Relaxed structures: BaTiO3

One point defect at a time was put into strained BaTiO3: O vacancy (next to 2 Ti); Ba vacancy; O interstitial. The perfect cell has 30 atoms. Its lattice was held, and the atoms relaxed.

BaTiO3 (Pm), under -1% of biaxial strain in the (001) plane, relaxed in PBEsol (VASP):
{"group": "Pm", "cell": {"a": 3.928, "b": 3.928, "c": 4.129, "beta": 90.0}, "sites": [["Ba", "1b", 0.5001, 0.5, 0.4147], ["O", "1a", 0.4998, 0, 0.9379], ["O", "1a", 0.9999, 0, 0.453], ["O", "1b", 0.9999, 0.5, 0.9378], ["Ti", "1a", 0.0003, 0, 0.8965]]}

A neutral O vacancy (next to 2 Ti) in BaTiO3 (Pm), under -1% of biaxial strain in the (001) plane, 30-atom cell, spin-polarized, relaxed in PBEsol (VASP):
29
Lattice="3.9279 -3.9279 4.1292 3.9279 3.9279 4.1292 -3.9279 0 8.2584" pbc="T T T"
Ti -0.001 0.095 0.376
O -0.003 -0.061 2.24
Ba 1.977 -1.964 2.398
Ba 1.956 1.964 2.388
O 3.928 -1.964 4.351
O -1.964 -0.023 4.417
O 2.005 0.091 4.394
Ti 3.927 -0.095 4.505
Ti 0.005 0.002 4.532
O 0.008 0 6.411
O 3.925 0.061 6.369
Ba 1.943 -1.964 6.568
Ba 1.933 1.964 6.571
O 3.908 -1.964 8.501
O -2.008 -0.091 8.53
O 5.933 -0.091 8.523
O 1.963 0.023 8.546
O -0.069 1.964 8.534
O 3.994 1.964 8.538
O 0.02 -1.964 8.568
Ti 0.001 -0.002 8.669
Ti 3.933 -0.002 8.661
O 3.936 0 10.54
Ba 1.983 -1.964 10.631
O -0.006 0.039 10.574
Ba 1.992 1.964 10.625
O 1.92 0.091 12.66
Ti 3.929 0.002 12.798
O 3.922 -0.039 14.703

A neutral Ba vacancy in BaTiO3 (Pm), under -1% of biaxial strain in the (001) plane, 30-atom cell, spin-polarized, relaxed in PBEsol (VASP):
29
Lattice="3.9279 -3.9279 4.1292 3.9279 3.9279 4.1292 -3.9279 0 8.2584" pbc="T T T"
Ti -0.033 -0.031 0.495
O 0.032 0.027 2.284
Ba 1.948 -1.964 2.393
Ba 1.984 1.964 2.429
O 3.921 -1.964 4.405
O -1.957 0.028 4.424
O 1.965 -0.037 4.366
O 3.954 1.964 4.366
Ti 0.021 0.01 4.584
Ti 3.895 0.031 4.624
O -0.026 -0.023 6.405
O 3.96 -0.027 6.414
Ba 1.974 -1.964 6.547
O -0.006 -1.964 8.476
O 3.903 -1.964 8.504
O -1.985 0 8.503
O 5.893 0.037 8.495
O -0.033 1.964 8.524
Ti 0.036 0.022 8.619
O 1.971 -0.028 8.553
O 3.958 1.964 8.576
Ti 3.949 -0.01 8.713
O -0.012 -0.005 10.459
O 3.902 0.023 10.534
Ba 1.944 1.964 10.625
Ba 1.971 -1.964 10.678
O 1.943 0 12.632
Ti 3.964 -0.022 12.748
O 3.916 0.005 14.588

A neutral O interstitial in BaTiO3 (Pm), under -1% of biaxial strain in the (001) plane, 30-atom cell, relaxed in PBEsol (VASP):
31
Lattice="3.9279 -3.9279 4.1292 3.9279 3.9279 4.1292 -3.9279 0 8.2584" pbc="T T T"
Ba 1.881 -2.008 2.417
O -0.09 -0.066 2.391
Ba 1.83 1.835 2.446
O 1.892 -0.058 4.413
O 3.847 1.942 4.444
Ti -0.044 -0.057 4.531
Ti 3.933 -0.114 4.509
O 3.869 -1.959 4.575
Ti 3.83 3.791 4.661
O -0.084 -0.097 6.386
Ba 1.91 -1.985 6.5
O 3.895 -0.025 6.486
Ba 1.894 1.861 6.51
O -0.064 1.822 8.379
O -0.054 -2.07 8.519
O 3.858 -2.024 8.543
O 1.922 -0.083 8.54
Ti 3.858 -0.043 8.523
O 3.857 1.888 8.536
O 1.895 3.869 8.477
O -2 -0.11 8.65
O 5.81 -0.072 8.609
Ti -0.109 -0.01 8.694
Ba 1.969 -1.983 10.597
O -0.05 -0.052 10.569
O 3.873 -0.053 10.553
Ba 1.927 1.914 10.619
O -0.007 -3.458 11.058
Ti 3.926 0.008 12.453
O 1.856 -0.018 12.573
O 3.781 -0.621 14.28
